Relaxed structures: Ge

Shear strain was applied to pure Ge between [110] and [001]. The strain is the decrease of the right angle between them, in hundredths of a radian. Only the atoms relaxed in the strained cells.

Ge (P43212), +1.12% shear strain between [110] and [001], relaxed in HSE06:
{"group": "C2", "cell": {"a": 8.398, "b": 8.398, "c": 7.072, "beta": 90.64}, "sites": [["Ge", "2a", 0, 0.4144, 0], ["Ge", "2b", 0, 0.585, 0.5], ["Ge", "4c", 0.0853, 0.0004, 0.7496], ["Ge", "4c", 0.0999, 0.7696, 0.2526], ["Ge", "4c", 0.1024, 0.2295, 0.2466], ["Ge", "4c", 0.229, 0.6015, 0.0028], ["Ge", "4c", 0.2309, 0.3993, 0.4967]]}

Ge (P43212), +1.12% shear strain between [110] and [001], relaxed in PBEsol:
{"group": "C2", "cell": {"a": 8.374, "b": 8.374, "c": 6.998, "beta": 90.64}, "sites": [["Ge", "2a", 0, 0.4112, 0], ["Ge", "2b", 0, 0.588, 0.5], ["Ge", "4c", 0.0884, 0.0005, 0.7497], ["Ge", "4c", 0.0978, 0.7693, 0.2448], ["Ge", "4c", 0.1006, 0.2297, 0.2544], ["Ge", "4c", 0.2291, 0.5997, 0.9949], ["Ge", "4c", 0.2312, 0.4012, 0.5045]]}

Ge (P43212), +1.12% shear strain between [110] and [001], relaxed in r2SCAN:
{"group": "C2", "cell": {"a": 8.411, "b": 8.411, "c": 7.102, "beta": 90.64}, "sites": [["Ge", "2a", 0, 0.4152, 0], ["Ge", "2b", 0, 0.5842, 0.5], ["Ge", "4c", 0.0845, 0.0004, 0.7497], ["Ge", "4c", 0.1006, 0.7701, 0.2562], ["Ge", "4c", 0.103, 0.229, 0.2431], ["Ge", "4c", 0.2286, 0.6022, 0.0062], ["Ge", "4c", 0.2303, 0.3985, 0.4932]]}

Ge (P43212), +2.25% shear strain between [110] and [001], relaxed in HSE06:
{"group": "C2", "cell": {"a": 8.399, "b": 8.398, "c": 7.072, "beta": 91.29}, "sites": [["Ge", "2a", 0, 0.4142, 0], ["Ge", "2b", 0, 0.5848, 0.5], ["Ge", "4c", 0.0853, 0.0008, 0.7493], ["Ge", "4c", 0.0986, 0.7691, 0.2522], ["Ge", "4c", 0.1036, 0.229, 0.2462], ["Ge", "4c", 0.2281, 0.6019, 0.0024], ["Ge", "4c", 0.2318, 0.3997, 0.4964]]}

Ge (P43212), +2.25% shear strain between [110] and [001], relaxed in PBEsol:
{"group": "C2", "cell": {"a": 8.375, "b": 8.374, "c": 6.999, "beta": 91.29}, "sites": [["Ge", "2a", 0, 0.4109, 0], ["Ge", "2b", 0, 0.5877, 0.5], ["Ge", "4c", 0.0884, 0.001, 0.7494], ["Ge", "4c", 0.0963, 0.7688, 0.2443], ["Ge", "4c", 0.102, 0.2291, 0.254], ["Ge", "4c", 0.228, 0.6001, 0.9946], ["Ge", "4c", 0.2323, 0.4017, 0.5042]]}

Ge (P43212), +2.25% shear strain between [110] and [001], relaxed in r2SCAN:
{"group": "C2", "cell": {"a": 8.412, "b": 8.411, "c": 7.102, "beta": 91.29}, "sites": [["Ge", "2a", 0, 0.4149, 0], ["Ge", "2b", 0, 0.584, 0.5], ["Ge", "4c", 0.0846, 0.0008, 0.7494], ["Ge", "4c", 0.0994, 0.7697, 0.2558], ["Ge", "4c", 0.1041, 0.2286, 0.2428], ["Ge", "4c", 0.2277, 0.6026, 0.0059], ["Ge", "4c", 0.2312, 0.3989, 0.4929]]}

Ge (P43212), +3.38% shear strain between [110] and [001], relaxed in HSE06:
{"group": "C2", "cell": {"a": 8.399, "b": 8.398, "c": 7.072, "beta": 91.94}, "sites": [["Ge", "2a", 0, 0.4138, 0], ["Ge", "2b", 0, 0.5845, 0.5], ["Ge", "4c", 0.0853, 0.0012, 0.7491], ["Ge", "4c", 0.0973, 0.7687, 0.2518], ["Ge", "4c", 0.1048, 0.2284, 0.2459], ["Ge", "4c", 0.227, 0.6024, 0.0021], ["Ge", "4c", 0.2327, 0.4001, 0.4961]]}

Ge (P43212), +3.38% shear strain between [110] and [001], relaxed in PBEsol:
{"group": "C2", "cell": {"a": 8.376, "b": 8.374, "c": 6.999, "beta": 91.94}, "sites": [["Ge", "2a", 0, 0.4105, 0], ["Ge", "2b", 0, 0.5874, 0.5], ["Ge", "4c", 0.0885, 0.0015, 0.7491], ["Ge", "4c", 0.0948, 0.7683, 0.2439], ["Ge", "4c", 0.1034, 0.2285, 0.2537], ["Ge", "4c", 0.2269, 0.6006, 0.9942], ["Ge", "4c", 0.2333, 0.4021, 0.504]]}

Ge (P43212), +3.38% shear strain between [110] and [001], relaxed in r2SCAN:
{"group": "C2", "cell": {"a": 8.412, "b": 8.411, "c": 7.102, "beta": 91.94}, "sites": [["Ge", "2a", 0, 0.4146, 0], ["Ge", "2b", 0, 0.5837, 0.5], ["Ge", "4c", 0.0846, 0.0012, 0.7491], ["Ge", "4c", 0.0983, 0.7693, 0.2554], ["Ge", "4c", 0.1053, 0.2281, 0.2425], ["Ge", "4c", 0.2268, 0.603, 0.0056], ["Ge", "4c", 0.232, 0.3992, 0.4926]]}
